Crystal record: SnGeSi2O8 (Pm)

The starting structure is that of SiO2 (P4_2/mnm), with 1/4 of the Si replaced by Sn and 1/4 of the Si replaced by Ge in one ordered arrangement.

Method
PBEsol: plane-wave DFT (VASP), gave the structure
G0W0@PBE: many-body GW (VASP), at the PBEsol geometry
MACE-MPA-0: machine-learned potential, relaxed for itself

Computing times, on virtual CPUs of a shared server
Method | k-points | One run
PBEsol (VASP) | 6×8×3 | not given
r2SCAN (VASP) | 6×8×3 | not given
HSE06@PBE (GPAW) | 3×5×2 | 3.7 min on 2 CPUs
G0W0@PBE (VASP) | 3×4×1 | not given
MACE-MPA-0 | n/a | under 1 s on 1 CPU
One run is the wall time to compute the 12-atom cell from scratch, at fixed geometry with those k-points, plus any analysis of its bands, orbitals and charges, which differs between methods.

The G0W0@PBE gap is rough, as its k-mesh is coarse.

Properties
Property | Method and value
Band gap (eV) | PBEsol gives 2.28, G0W0@PBE gives 4.49
Formation energy (eV/atom) | PBEsol gives −2.204, MACE-MPA-0 gives −2.195
Volume per atom (Å³) | PBEsol gives 9.28, MACE-MPA-0 gives 9.55
Bulk modulus (GPa) | MACE-MPA-0 gives 228
Harmonic-mean electron mass (m_e) | PBEsol gives 0.326

In PBEsol the gap is direct; the valence edge is mainly O p.

Stability
At 0 K, MACE-MPA-0 finds no imaginary vibration in a supercell of 48 atoms.

Structure
data_SnGeSi2O8
_symmetry_space_group_name_H-M 'Pm'
_symmetry_Int_Tables_number 6
_cell_length_a 4.362
_cell_length_b 2.87
_cell_length_c 8.894
_cell_angle_alpha 90
_cell_angle_beta 90.09
_cell_angle_gamma 90
loop_
_atom_site_label
_atom_site_fract_x
_atom_site_fract_y
_atom_site_fract_z
O1 0.7178 0 0.3542
O2 0.1918 0.5 0.423
O3 0.2702 0 0.1319
O4 0.8189 0.5 0.0705
O5 0.6959 0 0.8458
O6 0.1985 0.5 0.8932
O7 0.3183 0 0.6668
O8 0.7918 0.5 0.614
Si1 0.9988 0 0.9823
Si2 0.5004 0.5 0.7565
Ge1 0.9999 0 0.5191
Sn1 0.4976 0.5 0.2427